Relaxed structures: SnAs

In SnAs, a fraction x of the As atoms was replaced by Sb. Every composition used one cell of 6 atoms with 3 of these sites, and the atoms and the lattice relaxed.

SnAs (I4/mmm), relaxed in PBE (VASP):
{"group": "I4/mmm", "cell": {"a": 4.103, "c": 5.816}, "sites": [["As", "2a", 0, 0, 0], ["Sn", "2b", 0, 0, 0.5]]}

SnAs (started in I4/mmm), relaxed in LDA (CP2K):
{"group": "Immm", "cell": {"a": 4.003, "b": 4.004, "c": 5.676}, "sites": [["As", "2a", 0, 0, 0], ["Sn", "2c", 0, 0, 0.5]]}

Sn3SbAs2 (Immm), unstable to distortion according to a learned potential, relaxed in LDA (CP2K):
{"group": "Immm", "cell": {"a": 4.085, "b": 5.817, "c": 12.305}, "sites": [["As", "4i", 0, 0, 0.3351], ["Sb", "2a", 0, 0, 0], ["Sn", "2d", 0, 0.5, 0], ["Sn", "4j", 0, 0.5, 0.3215]]}

Sn3Sb2As (Immm), relaxed in LDA (CP2K):
{"group": "Immm", "cell": {"a": 4.179, "b": 5.93, "c": 12.574}, "sites": [["As", "2c", 0, 0, 0.5], ["Sb", "4i", 0, 0, 0.1697], ["Sn", "2b", 0, 0.5, 0.5], ["Sn", "4j", 0, 0.5, 0.1533]]}

SnSb (Immm), relaxed in PBE (VASP):
{"group": "Immm", "cell": {"a": 4.37, "b": 4.374, "c": 6.202}, "sites": [["Sb", "2a", 0, 0, 0], ["Sn", "2c", 0, 0, 0.5]]}

SnSb (Immm), relaxed in LDA (CP2K):
{"group": "Immm", "cell": {"a": 4.264, "b": 4.269, "c": 6.053}, "sites": [["Sb", "2a", 0, 0, 0], ["Sn", "2c", 0, 0, 0.5]]}
